Relaxed structures: LaS

Films of LaS with (001) faces were cut to different thicknesses. Each has the bulk's composition, and bare surfaces. The in-plane lattice was held at the bulk's, and all atoms relaxed.

The (001) surface of LaS (Fm-3m), 17.4 Å film, relaxed in PBEsol (VASP):
12
Lattice="4.103 0 0 0 4.103 0 0 0 27.5089" pbc="T T F"
S 0 0 6.395
La 2.051 2.051 6.666
La 0 0 9.405
S 2.051 2.051 9.421
S 0 0 12.33
La 2.051 2.051 12.269
La 0 0 15.24
S 2.051 2.051 15.179
S 0 0 18.088
La 2.051 2.051 18.103
La 0 0 20.843
S 2.051 2.051 21.113
